Relaxed structures: ZnWO4

In ZnWO4, every O atom was replaced by S or Se. Each began in the structure of ZnWO4, and the atoms and the lattice relaxed within its symmetry.

ZnWO4 (C2/c), relaxed in r2SCAN+rVV10 (VASP):
{"group": "C2/c", "cell": {"a": 6.456, "b": 12.316, "c": 4.776, "beta": 131.79}, "sites": [["O", "8f", 0.2251, 0.4548, 0.7582], ["O", "8f", 0.2278, 0.3209, 0.2663], ["W", "4e", 0, 0.4086, 0.25], ["Zn", "4e", 0, 0.1214, 0.75]]}

ZnWO4 (C2/c), relaxed in rev-vdW-DF2 (VASP):
{"group": "C2/c", "cell": {"a": 6.496, "b": 12.767, "c": 4.806, "beta": 131.96}, "sites": [["O", "8f", 0.2219, 0.4556, 0.7601], ["O", "8f", 0.2331, 0.3263, 0.2793], ["W", "4e", 0, 0.4121, 0.25], ["Zn", "4e", 0, 0.1197, 0.75]]}

ZnWS4 (C2/c), relaxed in rev-vdW-DF2 (VASP):
{"group": "C2/c", "cell": {"a": 7.45, "b": 16.462, "c": 5.584, "beta": 130.21}, "sites": [["S", "8f", 0.1879, 0.0759, 0.6791], ["S", "8f", 0.2085, 0.2883, 0.7311], ["W", "4e", 0, 0.1646, 0.75], ["Zn", "4e", 0, 0.3586, 0.25]]}

ZnWSe4 (C2/c), relaxed in rev-vdW-DF2 (VASP):
{"group": "C2/c", "cell": {"a": 7.78, "b": 17.365, "c": 5.826, "beta": 129.62}, "sites": [["Se", "8f", 0.183, 0.0739, 0.6686], ["Se", "8f", 0.2091, 0.2869, 0.7288], ["W", "4e", 0, 0.1648, 0.75], ["Zn", "4e", 0, 0.3605, 0.25]]}
